Relaxed structures: Mg2GeO4

In Mg2GeO4, one Ge atom in 8 was replaced by B, Si or Ga. All runs used one cell of 56 atoms, in which the atoms and the lattice relaxed.

Mg2GeO4 (Fd-3m), relaxed in PBEsol+D3(BJ) (our DFT code):
{"group": "Fd-3m", "origin": 2, "cell": {"a": 8.216}, "sites": [["Ge", "8a", 0.125, 0.125, 0.125], ["Mg", "16d", 0, 0, 0.5], ["O", "32e", 0.0003, 0.0003, 0.7497]]}

B substituting for Ge in Mg2GeO4 (Fd-3m), 1 in 8, spin-polarized, relaxed in r2SCAN (our DFT code):
{"group": "P-43m", "cell": {"a": 8.198}, "sites": [["B", "1a", 0, 0, 0], ["Ge", "3c", 0, 0.5, 0.5], ["Ge", "4e", 0.249, 0.249, 0.249], ["Mg", "4e", 0.3747, 0.3747, 0.6253], ["Mg", "12i", 0.1224, 0.1224, 0.6296], ["O", "4e", 0.108, 0.108, 0.892], ["O", "4e", 0.3745, 0.3745, 0.3745], ["O", "12i", 0.1239, 0.3735, 0.6265], ["O", "12i", 0.1254, 0.1254, 0.3766]]}

B substituting for Ge in Mg2GeO4 (Fd-3m), 1 in 8, spin-polarized, relaxed in PBEsol (VASP):
{"group": "P-43m", "cell": {"a": 8.21}, "sites": [["B", "1a", 0, 0, 0], ["Ge", "3c", 0, 0.5, 0.5], ["Ge", "4e", 0.2491, 0.2491, 0.2491], ["Mg", "4e", 0.3746, 0.3746, 0.6254], ["Mg", "12i", 0.1223, 0.1223, 0.63], ["O", "4e", 0.1081, 0.1081, 0.8919], ["O", "4e", 0.3749, 0.3749, 0.3749], ["O", "12i", 0.1242, 0.3731, 0.6269], ["O", "12i", 0.1252, 0.1252, 0.3771]]}

B substituting for Ge in Mg2GeO4 (Fd-3m), 1 in 8, spin-polarized, relaxed in PBEsol+D3(BJ) (our DFT code):
{"group": "P-43m", "cell": {"a": 8.165}, "sites": [["B", "1a", 0, 0, 0], ["Ge", "3c", 0, 0.5, 0.5], ["Ge", "4e", 0.2491, 0.2491, 0.2491], ["Mg", "4e", 0.3747, 0.3747, 0.6253], ["Mg", "12i", 0.1223, 0.1223, 0.6302], ["O", "4e", 0.108, 0.108, 0.892], ["O", "4e", 0.3751, 0.3751, 0.3751], ["O", "12i", 0.1244, 0.3729, 0.6271], ["O", "12i", 0.1251, 0.1251, 0.3774]]}

Si substituting for Ge in Mg2GeO4 (Fd-3m), 1 in 8, relaxed in r2SCAN (our DFT code):
{"group": "P-43m", "cell": {"a": 8.225}, "sites": [["Ge", "3c", 0, 0.5, 0.5], ["Ge", "4e", 0.2498, 0.2498, 0.2498], ["Mg", "4e", 0.3748, 0.3748, 0.6252], ["Mg", "12i", 0.1239, 0.1239, 0.6271], ["O", "4e", 0.1172, 0.1172, 0.8828], ["O", "4e", 0.3748, 0.3748, 0.3748], ["O", "12i", 0.1244, 0.3744, 0.6256], ["O", "12i", 0.1254, 0.1254, 0.3756], ["Si", "1a", 0, 0, 0]]}

Si substituting for Ge in Mg2GeO4 (Fd-3m), 1 in 8, relaxed in PBEsol (VASP):
{"group": "P-43m", "cell": {"a": 8.238}, "sites": [["Ge", "3c", 0, 0.5, 0.5], ["Ge", "4e", 0.2498, 0.2498, 0.2498], ["Mg", "4e", 0.3748, 0.3748, 0.6252], ["Mg", "12i", 0.1239, 0.1239, 0.6271], ["O", "4e", 0.1177, 0.1177, 0.8823], ["O", "4e", 0.3751, 0.3751, 0.3751], ["O", "12i", 0.1247, 0.3741, 0.6259], ["O", "12i", 0.1251, 0.1251, 0.3759], ["Si", "1a", 0, 0, 0]]}

Si substituting for Ge in Mg2GeO4 (Fd-3m), 1 in 8, relaxed in PBEsol+D3(BJ) (our DFT code):
{"group": "P-43m", "cell": {"a": 8.193}, "sites": [["Ge", "3c", 0, 0.5, 0.5], ["Ge", "4e", 0.2498, 0.2498, 0.2498], ["Mg", "4e", 0.3748, 0.3748, 0.6252], ["Mg", "12i", 0.1239, 0.1239, 0.6272], ["O", "4e", 0.1178, 0.1178, 0.8822], ["O", "4e", 0.3753, 0.3753, 0.3753], ["O", "12i", 0.1249, 0.3739, 0.6261], ["O", "12i", 0.1249, 0.1249, 0.3762], ["Si", "1a", 0, 0, 0]]}

Ga substituting for Ge in Mg2GeO4 (Fd-3m), 1 in 8, relaxed in r2SCAN (our DFT code):
{"group": "P-43m", "cell": {"a": 8.263}, "sites": [["Ga", "1a", 0, 0, 0], ["Ge", "3c", 0, 0.5, 0.5], ["Ge", "4e", 0.2497, 0.2497, 0.2497], ["Mg", "4e", 0.3749, 0.3749, 0.6251], ["Mg", "12i", 0.1253, 0.1253, 0.6263], ["O", "4e", 0.1305, 0.1305, 0.8695], ["O", "4e", 0.3746, 0.3746, 0.3746], ["O", "12i", 0.1251, 0.3762, 0.6238], ["O", "12i", 0.1257, 0.1257, 0.3753]]}

Ga substituting for Ge in Mg2GeO4 (Fd-3m), 1 in 8, relaxed in PBEsol (VASP):
{"group": "P-43m", "cell": {"a": 8.275}, "sites": [["Ga", "1a", 0, 0, 0], ["Ge", "3c", 0, 0.5, 0.5], ["Ge", "4e", 0.2497, 0.2497, 0.2497], ["Mg", "4e", 0.3749, 0.3749, 0.6251], ["Mg", "12i", 0.1253, 0.1253, 0.6263], ["O", "4e", 0.1306, 0.1306, 0.8694], ["O", "4e", 0.375, 0.375, 0.375], ["O", "12i", 0.1254, 0.1254, 0.3758], ["O", "12i", 0.1255, 0.3759, 0.6241]]}

Ga substituting for Ge in Mg2GeO4 (Fd-3m), 1 in 8, relaxed in PBEsol+D3(BJ) (our DFT code):
{"group": "P-43m", "cell": {"a": 8.23}, "sites": [["Ga", "1a", 0, 0, 0], ["Ge", "3c", 0, 0.5, 0.5], ["Ge", "4e", 0.2497, 0.2497, 0.2497], ["Mg", "4e", 0.3749, 0.3749, 0.6251], ["Mg", "12i", 0.1253, 0.1253, 0.6263], ["O", "4e", 0.1306, 0.1306, 0.8694], ["O", "4e", 0.3751, 0.3751, 0.3751], ["O", "12i", 0.1252, 0.1252, 0.3759], ["O", "12i", 0.1256, 0.3757, 0.6243]]}
